Monoclinic MgHg3SeTe3 from first principles

MgHg3SeTe3 was derived from MgCd3SeTe3 (Cm; itself made from CdTe by substitution) by replacing Cd by Hg.

The geometry is from r2SCAN (our DFT code, 500 eV cutoff) under symmetry constraints. Single-point runs followed with the hybrid HSE06 (VASP). Values from PBEsol (our DFT code) and the machine-learned potential MACE-MPA-0+D3(BJ) follow a separate relaxation.

Computing times, on virtual CPUs of a shared AMD EPYC server
Method | k-points | One run
r2SCAN (our DFT code) | 6×4×6 | 2.4 min on 1 CPU
PBEsol (our DFT code) | 6×4×6 | 2.2 min on 1 CPU
mBJ (VASP) | 6×4×6 | not given
r2SCAN-L (VASP) | 6×4×6 | not given
HSE06 (VASP) | 3×2×3 | not given
MACE-MPA-0+D3(BJ) | n/a | under 1 s on 1 CPU
One run is the wall time to compute the 8-atom cell from scratch, at fixed geometry with those k-points, plus any analysis of its bands, orbitals and charges, which differs between methods.

Spin-orbit coupling is left out of the properties listed below, though the crystal holds Hg and Te.

{"space_group": "Cm (No. 8)", "abc_angstrom": [16.866, 4.576, 7.855], "angles": [90, 117.73, 90], "sites": [["Mg", "2a", 0.4986, 0, 0.1684], ["Se", "2a", 0.1882, 0, 0.8552], ["Hg", "2a", 0.0069, 0, 0.6658], ["Hg", "2a", 0.7423, 0, 0.0704], ["Hg", "2a", 0.2527, 0, 0.5966], ["Te", "2a", 0.9341, 0, 0.2604], ["Te", "2a", 0.6852, 0, 0.3576], ["Te", "2a", 0.442, 0, 0.7756]]}

Mg has 4 Te at 2.77 to 2.79 Å.

At 0 K, r2SCAN finds no imaginary vibration at the zone centre.

Property | r2SCAN | HSE06 | PBEsol | MACE-MPA-0+D3(BJ)
Band gap (eV) | 0.00 | 0.36 | 0.00 | n/a
Formation energy (eV/atom) | −0.408 | n/a | −0.311 | −0.285
Volume per atom (Å³) | 33.54 | n/a | 32.74 | 33.32
Bulk modulus (GPa) | n/a | n/a | 41 | 40
Shear modulus (GPa) | n/a | n/a | 12 | 12
Debye temperature from elasticity (K) | n/a | n/a | 141 | 139

It has no band gap in r2SCAN.